Orthorhombic Pt8Ge3Si from first principles

This crystal was built from Ni8Ge3Si (Pmm2; itself made from Ni2Ge by substitution) by replacing Ni by Pt.

VASP relaxed the cell in r2SCAN, with PBE PAW potentials (Si, Ge_d, Pt), a 500 eV cutoff, Gaussian smearing of 0.1 eV. A copy was also relaxed with PBEsol (VASP) and the machine-learned potential MACE-MPA-0.

Computing times, on virtual CPUs of a shared Intel Xeon server
Method | k-points | One run
r2SCAN (VASP) | 8×7×5 | 3.5 min on 8 CPUs
PBEsol (VASP) | 8×7×5 | 3.9 min on 2 CPUs
LAK (VASP) | 8×7×5 | 7.5 min on 4 CPUs
MACE-MPA-0 | n/a | under 1 s on 1 CPU
One run is the wall time to compute the 12-atom cell from scratch, at fixed geometry with those k-points, plus any analysis of its bands, orbitals and charges, which differs between methods.

A machine-learned potential finds that this structure, once disturbed, distorts and gains at least 116 meV per atom. The density of states is a broadened average over interpolated bands, and can be 20% or more from the value at the Fermi level itself.

The crystal is orthorhombic (Pmm2). Its primitive cell in POSCAR format:
Pt8Ge3Si
1.0
0 4.323 0
6.2862 0 0
0 0 -6.895
Si Pt Ge
1 8 3
Direct
0 0.5 0.6996
0.5 0.5 0.8425
0 0 0.6511
0 0.7447 0.9939
0 0.2553 0.9939
0 0.5 0.3618
0.5 0 0.151
0.5 0.7499 0.5002
0.5 0.2501 0.5002
0.5 0 0.807
0 0 0.3069
0.5 0.5 0.1921

At 0 K, MACE-MPA-0 finds it unstable, with imaginary vibration at the zone centre (down to 108i cm⁻¹).

Property | Method and value
Formation energy (eV/atom) | r2SCAN gives −0.273, PBEsol gives −0.305, MACE-MPA-0 gives −0.318
Volume per atom (Å³) | r2SCAN gives 15.61, PBEsol gives 15.17, MACE-MPA-0 gives 15.51
Density of states within 0.4 eV of E_F (states/eV per atom) | r2SCAN gives 0.36, PBEsol gives 0.44

It has no band gap in r2SCAN, and the states at the Fermi level are mainly Pt d.